Computed properties of TiVMn (Imma)

This crystal was built from ZrVMn (Imma; itself made from ZrMo2 by substitution) by replacing Zr by Ti.

Method
We optimised the atoms and lattice with plane-wave PBE in GPAW, keeping the symmetry. For comparison we relaxed it with the machine-learned potential MACE-MPA-0.

Computing times, on virtual CPUs of a shared server
Method | k-points | One run
PBE (GPAW) | 11×11×11 | 3 min on 8 CPUs
r2SCAN (VASP) | 11×11×11 | not given
MACE-MPA-0 | n/a | under 1 s on 1 CPU
One run is the wall time to compute the 6-atom cell from scratch, at fixed geometry with those k-points, plus any analysis of its bands, orbitals and charges, which differs between methods.

The density of states is a broadened average over interpolated bands, and can be 20% or more from the value at the Fermi level itself. The properties listed below are for a state with no moment on Mn. The formation energy's elemental references include antiferromagnetic fcc Mn.

Structure
data_TiVMn
_symmetry_space_group_name_H-M 'Imma'
_symmetry_Int_Tables_number 74
_cell_length_a 4.847
_cell_length_b 5.002
_cell_length_c 6.816
_cell_angle_alpha 90
_cell_angle_beta 90
_cell_angle_gamma 90
loop_
_atom_site_label
_atom_site_fract_x
_atom_site_fract_y
_atom_site_fract_z
V1 0 0 0
Mn1 0.25 0.25 0.25
Ti1 0 0.25 0.6217

Properties
Method | Formation energy (eV/atom) | Volume per atom (Å³) | Bulk modulus (GPa) | Density of states at E_F (states/eV per atom)
PBE | −0.244 | 13.77 | n/a | 0.61
MACE-MPA-0 | −0.261 | 13.91 | 182 | n/a

It has no band gap in PBE, and the states at the Fermi level are mainly Mn d, V d and Ti d.

Stability
At 0 K, MACE-MPA-0 finds no imaginary vibration in a supercell of 48 atoms.